Relaxed structures: AlN

One point defect at a time was put into AlN: N vacancy; Al vacancy; Al interstitial. The perfect cell has 36 atoms. Its lattice was held, and the atoms relaxed.

A neutral N vacancy in AlN (P63mc), 36-atom cell, spin-polarized, relaxed in PBE (VASP):
{"group": "R3m", "cell": {"a": 9.386, "c": 15.049}, "sites": [["Al", "3a", 0, 0, 0.2779], ["Al", "3a", 0, 0, 0.6103], ["Al", "3a", 0, 0, 0.9446], ["Al", "9b", 0.1093, 0.2185, 0.4439], ["Al", "9b", 0.1101, 0.5551, 0.7774], ["Al", "9b", 0.1107, 0.2214, 0.7775], ["Al", "18c", 0.0001, 0.3337, 0.611], ["N", "3a", 0, 0, 0.0718], ["N", "3a", 0, 0, 0.7377], ["N", "9b", 0.111, 0.5555, 0.905], ["N", "9b", 0.111, 0.222, 0.9046], ["N", "9b", 0.1111, 0.5555, 0.2382], ["N", "18c", 0.0002, 0.3335, 0.4045]]}

A neutral Al vacancy in AlN (P63mc), 36-atom cell, spin-polarized, relaxed in PBE (VASP):
{"group": "R3m", "cell": {"a": 9.386, "c": 15.049}, "sites": [["Al", "3a", 0, 0, 0.609], ["Al", "3a", 0, 0, 0.9439], ["Al", "9b", 0.1076, 0.5538, 0.1102], ["Al", "9b", 0.1104, 0.2208, 0.1106], ["Al", "9b", 0.1109, 0.2219, 0.777], ["Al", "18c", 0.0008, 0.3311, 0.9452], ["N", "3a", 0, 0, 0.0711], ["N", "3a", 0, 0, 0.4194], ["N", "3a", 0, 0, 0.737], ["N", "9b", 0.0883, 0.5441, 0.9012], ["N", "9b", 0.1092, 0.5546, 0.2381], ["N", "9b", 0.1105, 0.221, 0.9043], ["N", "18c", 0.0011, 0.3337, 0.7378]]}

A neutral Al interstitial in AlN (P63mc), 36-atom cell, spin-polarized, relaxed in PBE (VASP):
37
Lattice="0 5.4189 5.0165 -4.6929 2.7095 -5.0165 -4.6929 -2.7095 5.0165" pbc="T T T"
N -6.3 1.826 -3.178
N -3.134 1.8 -3.14
N -3.316 3.654 -0.914
N -1.607 0.914 -0.675
N -7.868 0.912 -0.648
N -4.731 0.912 -0.648
N -6.3 3.66 -0.608
N -4.62 6.297 -0.406
Al -3.142 1.88 -0.249
Al -6.3 1.832 -0.101
Al -4.681 4.493 -0.008
Al -1.607 3.131 1.286
N -6.299 1.844 1.813
N -3.094 1.938 1.799
N -0.119 1.938 1.799
N -4.772 -0.91 1.876
N -7.885 4.523 1.882
N -4.714 4.523 1.882
Al -7.915 0.926 2.28
Al -4.684 0.926 2.28
Al -6.3 3.674 2.364
Al -4.738 6.346 2.416
Al -1.607 0.847 2.515
N -1.607 4.307 2.711
Al -3.385 3.621 2.788
N -4.59 0.944 4.102
N -6.299 3.711 4.219
Al -6.299 1.838 4.515
N -3.286 3.587 4.61
Al -4.764 -0.829 4.768
Al -1.607 4.501 4.815
Al -3.225 1.784 5.009
Al -7.786 4.524 5.021
Al -4.813 4.524 5.021
Al -6.3 3.496 7.447
Al -3.168 3.637 7.432
Al -4.521 0.911 7.805
